Relaxed structures: ZnSiN2

In ZnSiN2, one Zn atom in 8 was replaced by Rh or Ta. All runs used one cell of 32 atoms, in which the atoms and the lattice relaxed.

Rh substituting for Zn in ZnSiN2 (Pna21), 1 in 8, spin-polarized, relaxed in r2SCAN:
32
Lattice="-5.2545 -0.0026 -5.0468 5.2468 0.0016 -5.0389 -0.0064 -6.2884 -5.0435" pbc="T T T"
N 0.557 -5.336 -12.98
Si -0.394 -3.928 -12.587
N -2.841 -5.664 -10.896
N 2.341 -5.67 -10.846
N -0.302 -3.776 -10.846
Zn 0.434 -5.505 -10.092
Zn -2.206 -3.925 -10.088
Zn 3.063 -3.926 -10.083
Si 0.376 -2.374 -10.089
N 0.288 -2.517 -8.351
N -2.337 -0.627 -8.349
N -2.069 -4.104 -8.05
N 0.566 -5.324 -8.026
N 3.189 -4.089 -8.046
Si 2.255 -5.496 -7.576
Si -0.392 -3.916 -7.58
Zn -3.07 -2.364 -7.567
Zn 2.175 -2.356 -7.565
Zn -0.447 -0.79 -7.557
Si -3.002 -5.503 -7.547
N -0.342 -3.683 -5.858
N 4.628 -1.045 -5.567
N -3.197 -2.18 -5.527
N 2.038 -2.193 -5.521
N -0.563 -0.944 -5.502
Rh 0.401 -5.527 -5.038
Si 0.37 -2.344 -5.033
Si -2.243 -0.786 -5.038
Si 2.988 -0.803 -5.041
N 0.291 -2.533 -3.294
N -2.34 -0.617 -3.297
Zn -0.441 -0.785 -2.538

Rh substituting for Zn in ZnSiN2 (Pna21), 1 in 8, spin-polarized, relaxed in PBEsol:
32
Lattice="-5.2527 -0.0038 -5.0477 5.2458 0.0042 -5.0406 -0.0083 -6.2615 -5.0439" pbc="T T T"
N 0.55 -5.318 -12.999
Si -0.401 -3.906 -12.594
N -2.865 -5.63 -10.89
N 2.327 -5.633 -10.847
N -0.314 -3.764 -10.846
Zn 0.431 -5.481 -10.095
Zn -2.212 -3.908 -10.085
Zn 3.075 -3.917 -10.081
Si 0.383 -2.362 -10.09
N 0.295 -2.496 -8.347
N -2.33 -0.633 -8.344
N -2.073 -4.076 -8.059
N 3.178 -4.059 -8.053
N 0.558 -5.311 -8.047
Si -3.004 -5.479 -7.552
Si 2.246 -5.47 -7.579
Si -0.393 -3.902 -7.583
Zn -3.071 -2.354 -7.564
Zn 2.172 -2.341 -7.561
Zn -0.449 -0.786 -7.559
N -0.334 -3.69 -5.851
N 4.641 -1.019 -5.572
N -3.186 -2.19 -5.536
N 2.047 -2.187 -5.53
N -0.562 -0.934 -5.518
Rh 0.399 -5.511 -5.019
Si 0.376 -2.334 -5.034
Si -2.247 -0.784 -5.038
Si 2.993 -0.791 -5.041
N 0.296 -2.509 -3.289
N -2.328 -0.625 -3.291
Zn -0.438 -0.776 -2.533

Rh substituting for Zn in ZnSiN2 (Pna21), 1 in 8, spin-polarized, relaxed in r2SCAN+D3(BJ):
32
Lattice="-5.236 -0.0027 -5.0303 5.2284 0.0016 -5.0224 -0.0063 -6.2671 -5.027" pbc="T T T"
N 0.553 -5.32 -12.938
Si -0.394 -3.915 -12.546
N -2.831 -5.643 -10.86
N 2.332 -5.649 -10.81
N -0.302 -3.765 -10.809
Zn 0.432 -5.487 -10.058
Zn -2.2 -3.911 -10.055
Si 0.376 -2.367 -10.056
Zn 3.05 -3.912 -10.05
N 0.288 -2.507 -8.323
N -2.328 -0.627 -8.321
N 0.562 -5.308 -8.001
N -2.063 -4.089 -8.026
N 3.176 -4.073 -8.021
Si 2.247 -5.478 -7.552
Si -0.392 -3.902 -7.556
Si -2.992 -5.485 -7.522
Zn -3.058 -2.356 -7.542
Zn 2.169 -2.348 -7.54
Zn -0.444 -0.788 -7.531
N -0.343 -3.671 -5.838
N 4.613 -1.042 -5.551
N -3.183 -2.175 -5.511
N 2.033 -2.187 -5.505
N -0.558 -0.939 -5.485
Rh 0.397 -5.509 -5.021
Si 0.37 -2.336 -5.016
Si -2.234 -0.783 -5.021
Si 2.978 -0.801 -5.024
N 0.291 -2.523 -3.282
N -2.33 -0.617 -3.285
Zn -0.437 -0.781 -2.531

Ta substituting for Zn in ZnSiN2 (Pna21), 1 in 8, spin-polarized, relaxed in PBEsol (doubtful):
32
Lattice="-5.2404 -0.0134 -5.0002 5.2768 0.0069 -5.0384 0.006 -6.3185 -5.0235" pbc="T T T"
N 0.591 -5.388 -13.093
Si -0.324 -3.984 -12.569
N -2.795 -5.679 -10.815
N 2.377 -5.68 -10.797
N -0.241 -3.83 -10.8
Zn 0.469 -5.535 -10.017
Zn -2.142 -3.919 -10.018
Zn 3.086 -3.932 -10.03
Si 0.423 -2.42 -10.018
N 0.316 -2.561 -8.284
N -2.293 -0.655 -8.276
N -2.072 -4.122 -8.009
N 3.217 -4.088 -8.018
N 0.603 -5.363 -7.886
Si 2.328 -5.521 -7.558
Si -3.006 -5.539 -7.529
Si -0.408 -3.953 -7.496
Zn -3.044 -2.378 -7.5
Zn 2.194 -2.375 -7.524
Zn -0.378 -0.789 -7.539
N -0.329 -3.645 -5.779
N -3.175 -2.189 -5.48
N 2.061 -2.197 -5.502
N 4.65 -1.07 -5.535
N -0.532 -0.911 -5.467
Ta 0.398 -5.568 -5.398
Si 0.399 -2.308 -4.975
Si -2.217 -0.79 -4.972
Si 3 -0.81 -5.014
N 0.313 -2.533 -3.248
N -2.328 -0.646 -3.242
Zn -0.462 -0.823 -2.518

Ta substituting for Zn in ZnSiN2 (Pna21), 1 in 8, spin-polarized, relaxed in r2SCAN+D3(BJ):
32
Lattice="-5.2565 -0.0144 -5.0141 5.2431 0.0016 -5.0001 -0.0164 -6.3117 -5.0154" pbc="T T T"
N 0.547 -5.337 -12.964
Si -0.388 -3.939 -12.493
N 2.303 -5.693 -10.764
N -2.824 -5.645 -10.824
N -0.275 -3.787 -10.757
Zn 0.389 -5.533 -10.009
Zn -2.163 -3.906 -10.019
Zn 3.038 -3.942 -10.026
Si 0.396 -2.337 -10.002
N 0.286 -2.551 -8.275
N -2.068 -4.135 -7.993
N 3.197 -4.096 -7.999
N 0.559 -5.363 -7.88
Si -3.02 -5.528 -7.507
Si 2.278 -5.502 -7.536
Si -0.404 -3.932 -7.505
Zn -3.065 -2.387 -7.532
Zn 2.165 -2.368 -7.512
Zn -0.428 -0.796 -7.518
N -0.331 -3.709 -5.784
N 4.553 -1.09 -5.552
N -3.167 -2.237 -5.52
N 2.003 -2.21 -5.48
N -0.594 -0.937 -5.455
Ta 0.423 -5.669 -5.121
Si 0.336 -2.338 -4.996
Si -2.31 -0.792 -4.989
Si 2.933 -0.826 -5.013
N 0.294 -2.533 -3.265
N 2.92 -0.618 -3.279
N -2.335 -0.628 -3.249
Zn -0.465 -0.82 -2.555
